Relaxed structures: CsOsF6

A uniaxial stress strained CsOsF6 along [1-100]. Positive strain is tensile. The atoms and the rest of the lattice relaxed, so that the only stress is the imposed one.

CsOsF6 (R-3m), spin-polarized, relaxed in HSE06 (VASP):
{"group": "R-3m", "cell": {"a": 8.121, "c": 8.214}, "sites": [["Cs", "3a", 0, 0, 0], ["F", "18h", 0.1088, 0.2176, 0.6356], ["Os", "3b", 0, 0, 0.5]]}

CsOsF6 (R-3m), spin-polarized, relaxed in PBEsol (GPAW):
{"group": "R-3m", "cell": {"a": 8.015, "c": 7.977}, "sites": [["Cs", "3a", 0, 0, 0], ["F", "18h", 0.1097, 0.2195, 0.6391], ["Os", "3b", 0, 0, 0.5]]}

CsOsF6 (R-3m), spin-polarized, relaxed in AM05 (SIESTA):
{"group": "R-3m", "cell": {"a": 8.057, "c": 8.039}, "sites": [["Cs", "3a", 0, 0, 0], ["F", "18h", 0.1095, 0.219, 0.6392], ["Os", "3b", 0, 0, 0.5]]}

CsOsF6 (R-3m), -0.5% uniaxial strain along [1-100], spin-polarized, relaxed in HSE06 (VASP):
{"group": "C2/m", "cell": {"a": 7.204, "b": 8.14, "c": 5.408, "beta": 99.99}, "sites": [["Cs", "2a", 0, 0, 0], ["F", "4i", 0.2446, 0.5, 0.417], ["F", "8j", 0.0808, 0.3371, 0.7448], ["Os", "2d", 0, 0.5, 0.5]]}

CsOsF6 (R-3m), -0.5% uniaxial strain along [1-100], spin-polarized, relaxed in PBEsol (GPAW):
{"group": "C2/m", "cell": {"a": 7.033, "b": 8.033, "c": 5.322, "beta": 100.83}, "sites": [["Cs", "2a", 0, 0, 0], ["F", "4i", 0.2499, 0, 0.5795], ["F", "8j", 0.083, 0.3357, 0.7493], ["Os", "2d", 0, 0.5, 0.5]]}

CsOsF6 (R-3m), -0.5% uniaxial strain along [1-100], spin-polarized, relaxed in r2SCAN (VASP):
{"group": "C2/m", "cell": {"a": 7.025, "b": 8.008, "c": 5.307, "beta": 100.72}, "sites": [["Cs", "2a", 0, 0, 0], ["F", "4i", 0.2478, 0, 0.5814], ["F", "8j", 0.0842, 0.3339, 0.7518], ["Os", "2d", 0, 0.5, 0.5]]}

CsOsF6 (R-3m), -0.5% uniaxial strain along [1-100], spin-polarized, relaxed in AM05 (SIESTA):
{"group": "C2/m", "cell": {"a": 7.045, "b": 8.072, "c": 5.374, "beta": 100.52}, "sites": [["Cs", "2a", 0, 0, 0], ["F", "4i", 0.2479, 0, 0.5761], ["F", "8j", 0.0817, 0.3361, 0.7486], ["Os", "2d", 0, 0.5, 0.5]]}

CsOsF6 (R-3m), +0.5% uniaxial strain along [1-100], spin-polarized, relaxed in HSE06 (VASP):
{"group": "C2/m", "cell": {"a": 7.223, "b": 8.108, "c": 5.45, "beta": 100.56}, "sites": [["Cs", "2a", 0, 0, 0], ["F", "4i", 0.2437, 0.5, 0.4186], ["F", "8j", 0.0816, 0.3366, 0.7439], ["Os", "2d", 0, 0.5, 0.5]]}

CsOsF6 (R-3m), +0.5% uniaxial strain along [1-100], spin-polarized, relaxed in PBEsol (GPAW):
{"group": "C2/m", "cell": {"a": 7.062, "b": 8.001, "c": 5.359, "beta": 101.44}, "sites": [["Cs", "2a", 0, 0, 0], ["F", "4i", 0.2486, 0.5, 0.4214], ["F", "8j", 0.0841, 0.3351, 0.7486], ["Os", "2d", 0, 0.5, 0.5]]}

CsOsF6 (R-3m), +0.5% uniaxial strain along [1-100], spin-polarized, relaxed in r2SCAN (VASP):
{"group": "C2/m", "cell": {"a": 7.03, "b": 7.976, "c": 5.359, "beta": 101.2}, "sites": [["Cs", "2a", 0, 0, 0], ["F", "4i", 0.2481, 0, 0.5795], ["F", "8j", 0.0847, 0.3334, 0.7504], ["Os", "2d", 0, 0.5, 0.5]]}

CsOsF6 (R-3m), +0.5% uniaxial strain along [1-100], spin-polarized, relaxed in AM05 (SIESTA):
{"group": "C2/m", "cell": {"a": 7.091, "b": 8.04, "c": 5.401, "beta": 101.19}, "sites": [["Cs", "2a", 0, 0, 0], ["F", "4i", 0.2493, 0.5, 0.4225], ["F", "8j", 0.0841, 0.3354, 0.7478], ["Os", "2d", 0, 0.5, 0.5]]}

CsOsF6 (R-3m), +1% uniaxial strain along [1-100], spin-polarized, relaxed in HSE06 (VASP):
{"group": "C2/m", "cell": {"a": 7.24, "b": 8.092, "c": 5.465, "beta": 100.92}, "sites": [["Cs", "2a", 0, 0, 0], ["F", "4i", 0.2432, 0.5, 0.4202], ["F", "8j", 0.0817, 0.3363, 0.7438], ["Os", "2d", 0, 0.5, 0.5]]}

CsOsF6 (R-3m), +1% uniaxial strain along [1-100], spin-polarized, relaxed in PBEsol (GPAW):
{"group": "C2/m", "cell": {"a": 7.074, "b": 7.986, "c": 5.379, "beta": 101.73}, "sites": [["Cs", "2a", 0, 0, 0], ["F", "4i", 0.2481, 0.5, 0.4225], ["F", "8j", 0.0844, 0.3348, 0.7482], ["Os", "2d", 0, 0.5, 0.5]]}

CsOsF6 (R-3m), +1% uniaxial strain along [1-100], spin-polarized, relaxed in r2SCAN (VASP):
{"group": "C2/m", "cell": {"a": 7.031, "b": 7.964, "c": 5.387, "beta": 101.44}, "sites": [["Cs", "2a", 0, 0, 0], ["F", "4i", 0.2479, 0, 0.5775], ["F", "8j", 0.0845, 0.3332, 0.7498], ["Os", "2d", 0, 0.5, 0.5]]}

CsOsF6 (R-3m), +1% uniaxial strain along [1-100], spin-polarized, relaxed in AM05 (SIESTA):
{"group": "C2/m", "cell": {"a": 7.096, "b": 8.018, "c": 5.42, "beta": 101.54}, "sites": [["Cs", "2a", 0, 0, 0], ["F", "4i", 0.2494, 0.5, 0.4248], ["F", "8j", 0.0839, 0.335, 0.7478], ["Os", "2d", 0, 0.5, 0.5]]}

CsOsF6 (R-3m), +1% uniaxial strain along [1-100], other dimensions held, spin-polarized, relaxed in HSE06 (VASP):
{"group": "C2/m", "cell": {"a": 7.242, "b": 8.122, "c": 5.471, "beta": 100.79}, "sites": [["Cs", "2a", 0, 0, 0], ["F", "4i", 0.2431, 0.5, 0.4198], ["F", "8j", 0.0816, 0.3368, 0.7433], ["Os", "2d", 0, 0.5, 0.5]]}

CsOsF6 (R-3m), +1% uniaxial strain along [1-100], other dimensions held, spin-polarized, relaxed in PBEsol (GPAW):
{"group": "C2/m", "cell": {"a": 7.081, "b": 8.017, "c": 5.378, "beta": 101.68}, "sites": [["Cs", "2a", 0, 0, 0], ["F", "4i", 0.248, 0.5, 0.4227], ["F", "8j", 0.084, 0.3354, 0.7481], ["Os", "2d", 0, 0.5, 0.5]]}

CsOsF6 (R-3m), +1% uniaxial strain along [1-100], other dimensions held, spin-polarized, relaxed in r2SCAN (VASP):
{"group": "C2/m", "cell": {"a": 7.069, "b": 7.993, "c": 5.365, "beta": 101.56}, "sites": [["Cs", "2a", 0, 0, 0], ["F", "4i", 0.2498, 0.5, 0.4193], ["F", "8j", 0.0859, 0.3336, 0.7502], ["Os", "2d", 0, 0.5, 0.5]]}

CsOsF6 (R-3m), +1% uniaxial strain along [1-100], other dimensions held, spin-polarized, relaxed in AM05 (SIESTA):
{"group": "C2/m", "cell": {"a": 7.127, "b": 8.057, "c": 5.409, "beta": 101.54}, "sites": [["Cs", "2a", 0, 0, 0], ["F", "4i", 0.2475, 0.5, 0.422], ["F", "8j", 0.0849, 0.3357, 0.7478], ["Os", "2d", 0, 0.5, 0.5]]}
